Relaxed structures: Al3B5N8

In Al3B5N8, every Al atom was replaced by Sc, In or Sb. Each began in the structure of Al3B5N8, and the atoms and the lattice relaxed within its symmetry.

Sb3B5N8 (Pmm2), held on the lattice of Al3B5N8, relaxed in rev-vdW-DF2 (VASP):
{"group": "Pmm2", "cell": {"a": 5.447, "b": 6.535, "c": 4.824}, "sites": [["B", "1a", 0, 0, 0.6501], ["B", "1c", 0.5, 0, 0.7148], ["B", "1d", 0.5, 0.5, 0.3203], ["B", "2f", 0.2672, 0.5, 0.8041], ["N", "1a", 0, 0, 0.9179], ["N", "1b", 0, 0.5, 0.8727], ["N", "1c", 0.5, 0, 0.9911], ["N", "1d", 0.5, 0.5, 0.9984], ["N", "2e", 0.2704, 0, 0.5951], ["N", "2f", 0.303, 0.5, 0.5115], ["Sb", "1b", 0, 0.5, 0.2901], ["Sb", "2e", 0.2279, 0, 0.2117]]}
